Relaxed structures: MgZrAg

In MgZrAg, every Mg atom was replaced by Cd or In. Each began in the structure of MgZrAg, and the atoms and the lattice relaxed within its symmetry.

MgZrAg (P63/mmc), relaxed in PBEsol (our DFT code):
{"group": "P6_3/mmc", "cell": {"a": 4.828, "c": 5.685}, "sites": [["Ag", "2d", "1/3", "2/3", 0.75], ["Mg", "2c", "1/3", "2/3", 0.25], ["Zr", "2a", 0, 0, 0]]}

MgZrAg (P63/mmc), relaxed in LDA (VASP):
{"group": "P6_3/mmc", "cell": {"a": 4.775, "c": 5.627}, "sites": [["Ag", "2d", "1/3", "2/3", 0.75], ["Mg", "2c", "1/3", "2/3", 0.25], ["Zr", "2a", 0, 0, 0]]}

MgZrAg (P63/mmc), relaxed in TM (VASP):
{"group": "P6_3/mmc", "cell": {"a": 4.835, "c": 5.732}, "sites": [["Ag", "2d", "1/3", "2/3", 0.75], ["Mg", "2c", "1/3", "2/3", 0.25], ["Zr", "2a", 0, 0, 0]]}

MgZrAg (P63/mmc), relaxed in LAK (VASP):
{"group": "P6_3/mmc", "cell": {"a": 4.964, "c": 5.834}, "sites": [["Ag", "2d", "1/3", "2/3", 0.75], ["Mg", "2c", "1/3", "2/3", 0.25], ["Zr", "2a", 0, 0, 0]]}

MgZrAg (P63/mmc), relaxed in HSE06 (our DFT code):
{"group": "P6_3/mmc", "cell": {"a": 4.897, "c": 5.745}, "sites": [["Ag", "2d", "1/3", "2/3", 0.75], ["Mg", "2c", "1/3", "2/3", 0.25], ["Zr", "2a", 0, 0, 0]]}

MgZrAg (P63/mmc), relaxed in BLYP (SIESTA):
{"group": "P6_3/mmc", "cell": {"a": 4.965, "c": 5.824}, "sites": [["Ag", "2d", "1/3", "2/3", 0.75], ["Mg", "2c", "1/3", "2/3", 0.25], ["Zr", "2a", 0, 0, 0]]}

CdZrAg (P63/mmc), relaxed in PBEsol (our DFT code):
{"group": "P6_3/mmc", "cell": {"a": 4.792, "c": 5.73}, "sites": [["Ag", "2d", "1/3", "2/3", 0.75], ["Cd", "2c", "1/3", "2/3", 0.25], ["Zr", "2a", 0, 0, 0]]}

CdZrAg (P63/mmc), relaxed in LDA (VASP):
{"group": "P6_3/mmc", "cell": {"a": 4.75, "c": 5.67}, "sites": [["Ag", "2d", "1/3", "2/3", 0.75], ["Cd", "2c", "1/3", "2/3", 0.25], ["Zr", "2a", 0, 0, 0]]}

CdZrAg (P63/mmc), relaxed in TM (VASP):
{"group": "P6_3/mmc", "cell": {"a": 4.811, "c": 5.768}, "sites": [["Ag", "2d", "1/3", "2/3", 0.75], ["Cd", "2c", "1/3", "2/3", 0.25], ["Zr", "2a", 0, 0, 0]]}

CdZrAg (P63/mmc), relaxed in LAK (VASP):
{"group": "P6_3/mmc", "cell": {"a": 4.987, "c": 5.939}, "sites": [["Ag", "2d", "1/3", "2/3", 0.75], ["Cd", "2c", "1/3", "2/3", 0.25], ["Zr", "2a", 0, 0, 0]]}

CdZrAg (P63/mmc), relaxed in HSE06 (our DFT code):
{"group": "P6_3/mmc", "cell": {"a": 4.868, "c": 5.809}, "sites": [["Ag", "2d", "1/3", "2/3", 0.75], ["Cd", "2c", "1/3", "2/3", 0.25], ["Zr", "2a", 0, 0, 0]]}

CdZrAg (P63/mmc), relaxed in BLYP (SIESTA):
{"group": "P6_3/mmc", "cell": {"a": 4.967, "c": 5.93}, "sites": [["Ag", "2d", "1/3", "2/3", 0.75], ["Cd", "2c", "1/3", "2/3", 0.25], ["Zr", "2a", 0, 0, 0]]}

InZrAg (P63/mmc), relaxed in PBEsol (our DFT code):
{"group": "P6_3/mmc", "cell": {"a": 4.723, "c": 6.146}, "sites": [["Ag", "2d", "1/3", "2/3", 0.75], ["In", "2c", "1/3", "2/3", 0.25], ["Zr", "2a", 0, 0, 0]]}

InZrAg (P63/mmc), relaxed in LDA (VASP):
{"group": "P6_3/mmc", "cell": {"a": 4.68, "c": 6.08}, "sites": [["Ag", "2d", "1/3", "2/3", 0.75], ["In", "2c", "1/3", "2/3", 0.25], ["Zr", "2a", 0, 0, 0]]}

InZrAg (P63/mmc), relaxed in TM (VASP):
{"group": "P6_3/mmc", "cell": {"a": 4.736, "c": 6.181}, "sites": [["Ag", "2d", "1/3", "2/3", 0.75], ["In", "2c", "1/3", "2/3", 0.25], ["Zr", "2a", 0, 0, 0]]}

InZrAg (P63/mmc), relaxed in LAK (VASP):
{"group": "P6_3/mmc", "cell": {"a": 4.869, "c": 6.399}, "sites": [["Ag", "2d", "1/3", "2/3", 0.75], ["In", "2c", "1/3", "2/3", 0.25], ["Zr", "2a", 0, 0, 0]]}

InZrAg (P63/mmc), relaxed in HSE06 (our DFT code):
{"group": "P6_3/mmc", "cell": {"a": 4.762, "c": 6.275}, "sites": [["Ag", "2d", "1/3", "2/3", 0.75], ["In", "2c", "1/3", "2/3", 0.25], ["Zr", "2a", 0, 0, 0]]}

InZrAg (P63/mmc), relaxed in BLYP (SIESTA):
{"group": "P6_3/mmc", "cell": {"a": 4.896, "c": 6.346}, "sites": [["Ag", "2d", "1/3", "2/3", 0.75], ["In", "2c", "1/3", "2/3", 0.25], ["Zr", "2a", 0, 0, 0]]}

InZrAg (P63/mmc), held on the lattice of MgZrAg, relaxed in r2SCAN (our DFT code):
{"group": "P6_3/mmc", "cell": {"a": 4.88, "c": 5.726}, "sites": [["Ag", "2d", "1/3", "2/3", 0.75], ["In", "2c", "1/3", "2/3", 0.25], ["Zr", "2a", 0, 0, 0]]}

InZrAg (P63/mmc), held on the lattice of MgZrAg, relaxed in PBEsol (our DFT code):
{"group": "P6_3/mmc", "cell": {"a": 4.828, "c": 5.685}, "sites": [["Ag", "2d", "1/3", "2/3", 0.75], ["In", "2c", "1/3", "2/3", 0.25], ["Zr", "2a", 0, 0, 0]]}

InZrAg (P63/mmc), held on the lattice of MgZrAg, relaxed in LDA (VASP):
{"group": "P6_3/mmc", "cell": {"a": 4.775, "c": 5.627}, "sites": [["Ag", "2d", "1/3", "2/3", 0.75], ["In", "2c", "1/3", "2/3", 0.25], ["Zr", "2a", 0, 0, 0]]}

InZrAg (P63/mmc), held on the lattice of MgZrAg, relaxed in TM (VASP):
{"group": "P6_3/mmc", "cell": {"a": 4.835, "c": 5.732}, "sites": [["Ag", "2d", "1/3", "2/3", 0.75], ["In", "2c", "1/3", "2/3", 0.25], ["Zr", "2a", 0, 0, 0]]}

InZrAg (P63/mmc), held on the lattice of MgZrAg, relaxed in LAK (VASP):
{"group": "P6_3/mmc", "cell": {"a": 4.964, "c": 5.834}, "sites": [["Ag", "2d", "1/3", "2/3", 0.75], ["In", "2c", "1/3", "2/3", 0.25], ["Zr", "2a", 0, 0, 0]]}

InZrAg (P63/mmc), held on the lattice of MgZrAg, relaxed in HSE06 (our DFT code):
{"group": "P6_3/mmc", "cell": {"a": 4.898, "c": 5.745}, "sites": [["Ag", "2d", "1/3", "2/3", 0.75], ["In", "2c", "1/3", "2/3", 0.25], ["Zr", "2a", 0, 0, 0]]}

InZrAg (P63/mmc), held on the lattice of MgZrAg, relaxed in BLYP (SIESTA):
{"group": "P6_3/mmc", "cell": {"a": 4.965, "c": 5.824}, "sites": [["Ag", "2d", "1/3", "2/3", 0.75], ["In", "2c", "1/3", "2/3", 0.25], ["Zr", "2a", 0, 0, 0]]}
